Relaxed structures: GeSb2Se2Te2

In GeSb2Se2Te2, every Sb atom was replaced by Sc or Bi. Each began in the structure of GeSb2Se2Te2, and the atoms and the lattice relaxed within its symmetry.

GeSb2Se2Te2 (Imm2), unstable to distortion according to a learned potential, relaxed in PBE (Quantum ESPRESSO):
{"group": "Imm2", "cell": {"a": 5.921, "b": 5.981, "c": 12.045}, "sites": [["Ge", "2a", 0, 0, 0.9848], ["Sb", "2a", 0, 0, 0.4724], ["Sb", "2b", 0, 0.5, 0.7456], ["Se", "2a", 0, 0, 0.2577], ["Se", "2b", 0, 0.5, 0.5148], ["Te", "2a", 0, 0, 0.761], ["Te", "2b", 0, 0.5, 0.0138]]}

GeSb2Se2Te2 (Imm2), unstable to distortion according to a learned potential, relaxed in WC (SIESTA):
{"group": "Imm2", "cell": {"a": 5.873, "b": 5.94, "c": 11.775}, "sites": [["Ge", "2a", 0, 0, 0.9898], ["Sb", "2a", 0, 0, 0.4739], ["Sb", "2b", 0, 0.5, 0.7455], ["Se", "2a", 0, 0, 0.2509], ["Se", "2b", 0, 0.5, 0.509], ["Te", "2a", 0, 0, 0.759], ["Te", "2b", 0, 0.5, 0.022]]}

GeSc2Se2Te2 (Imm2), relaxed in PBE (Quantum ESPRESSO):
{"group": "Imm2", "cell": {"a": 5.701, "b": 5.782, "c": 11.352}, "sites": [["Ge", "2a", 0, 0, 0.0203], ["Sc", "2a", 0, 0, 0.489], ["Sc", "2b", 0, 0.5, 0.74], ["Se", "2a", 0, 0, 0.2542], ["Se", "2b", 0, 0.5, 0.5044], ["Te", "2a", 0, 0, 0.7439], ["Te", "2b", 0, 0.5, 0.9982]]}

GeSc2Se2Te2 (Imm2), relaxed in WC (SIESTA):
{"group": "Imm2", "cell": {"a": 5.629, "b": 5.731, "c": 11.194}, "sites": [["Ge", "2a", 0, 0, 0.0098], ["Sc", "2a", 0, 0, 0.487], ["Sc", "2b", 0, 0.5, 0.7429], ["Se", "2a", 0, 0, 0.2553], ["Se", "2b", 0, 0.5, 0.5042], ["Te", "2a", 0, 0, 0.7462], ["Te", "2b", 0, 0.5, 0.0046]]}

GeBi2Se2Te2 (Imm2), unstable to distortion according to a learned potential, relaxed in PBE (Quantum ESPRESSO):
{"group": "Imm2", "cell": {"a": 6.031, "b": 6.081, "c": 12.295}, "sites": [["Bi", "2a", 0, 0, 0.4708], ["Bi", "2b", 0, 0.5, 0.7436], ["Ge", "2a", 0, 0, 0.9868], ["Se", "2a", 0, 0, 0.253], ["Se", "2b", 0, 0.5, 0.5119], ["Te", "2a", 0, 0, 0.7674], ["Te", "2b", 0, 0.5, 0.0165]]}

GeBi2Se2Te2 (Imm2), unstable to distortion according to a learned potential, relaxed in WC (SIESTA):
{"group": "Imm2", "cell": {"a": 5.97, "b": 6.038, "c": 11.946}, "sites": [["Bi", "2a", 0, 0, 0.4727], ["Bi", "2b", 0, 0.5, 0.7452], ["Ge", "2a", 0, 0, 0.9918], ["Se", "2a", 0, 0, 0.2451], ["Se", "2b", 0, 0.5, 0.506], ["Te", "2a", 0, 0, 0.7633], ["Te", "2b", 0, 0.5, 0.0259]]}
